Magnetic moments of Sr2CrAlO5 (Ima2)

The starting structure is that of Ba2InGaO5 (Ima2), with In replaced by Cr, Ba replaced by Sr, and Ga replaced by Al.

VASP relaxed the atoms and the lattice in PBE+U, with PBE PAW potentials (O, Al, Cr_pv, Sr_sv), a 520 eV cutoff, Gaussian smearing of 0.05 eV, U = 3.7 eV on Cr d and 4×4×4 k-points along the computed cell's own vectors. r2SCAN was run once at that geometry, with no U, from the same starting spins. Its potential for Cr has the 3p shell in the core. The spins are collinear and spin–orbit coupling is left out, so no moment has an orbital part. An atom's moment is the part within a sphere round it, so the atoms' moments needn't add up to the cell's. In a test, such moments on V to Ni lay typically 0.2 to 0.4 μB from measured ordered moments. In a test, a search of spin orders like the one below ended with antiparallel spins for three in four known antiferromagnets, and with parallel ones for seven in eight ferromagnets.

Computing times, on virtual CPUs of a shared server
Method | k-points | Work | Runs | Total CPU time
PBE+U (VASP) | 4×4×4 | 1 cell of 18 atoms, relaxed | 5 | 56 min
r2SCAN (VASP) | 4×4×4 | 1 cell of 18 atoms, fixed geometry | 1 | 31 min
A total includes any relaxation, mostly from another method's geometry, and further runs for band edges, spin states, other properties or references, whose cells and meshes can differ.

The PBE+U formation energy is against the pure elements, each relaxed by the same method but with no U on Cr. It includes the fitted corrections of Wang et al. (2021) that the Materials Project uses: −0.687 eV for each O and −1.999 eV for each Cr. In a test on known compounds, such values lay typically 0.05 eV per atom from measured enthalpies, and over 0.18 in one case of ten. It doesn't show whether the crystal is stable against other compounds.

The crystal is orthorhombic (Ima2). Its 18-atom cell in fractional coordinates:
a, b, c = 5.582, 5.824, 8.422 Å; α, β, γ = 69.77°, 70.65°, 90°
O 0.7376 0.7581 0.9788
O 0.7164 0.2419 0.0212
O 0.2164 0.2369 0.0212
O 0.2376 0.7631 0.9788
O 0.3195 0.4152 0.2888
O 0.6082 0.5848 0.7112
O 0.1082 0.204 0.7112
O 0.8195 0.796 0.2888
O 0.0572 0.9299 0.5
O 0.5572 0.0701 0.5
Al 0.2542 0.1724 0.5
Al 0.7542 0.8276 0.5
Cr 0.4749 0.5 0
Cr 0.9749 0 0
Sr 0.868 0.4085 0.2234
Sr 0.0914 0.5915 0.7766
Sr 0.5914 0.1319 0.7766
Sr 0.368 0.8681 0.2234

Spin moments in μB, in the same order of atoms:
PBE+U: 0.00 0.00 0.00 0.00 −0.01 −0.01 0.01 0.01 0.00 0.00 0.00 0.00 2.90 −2.90 0.00 0.00 0.00 0.00
r2SCAN: 0.00 0.00 0.00 0.00 −0.01 −0.01 0.01 0.01 0.00 0.00 0.00 0.00 2.81 −2.81 0.00 0.00 0.00 0.00

Net spin moment of the 18-atom cell: PBE+U gives 0.00 μB, r2SCAN gives 0.00 μB
Formation energy: PBE+U gives −3.067 eV/atom
Volume: PBE+U gives 13.35 Å³ per atom

In PBE+U the state given has antiparallel spins that cancel, and a gap at the computed k-points. Its spins started with sizes of 4 μB on Cr. The crystal was first relaxed from a start with parallel spins, and one other pattern of signs was then tried at that geometry. That lay 60 meV per atom of Cr below the first state, so it was relaxed in its turn and is the one given. The first had parallel spins, with a net moment of 6.00 μB for this cell. An order that wasn't tried may lie lower. The relaxation kept the symmetry of the atoms and their starting spins. Any distortions of under 0.02 Å were then averaged out.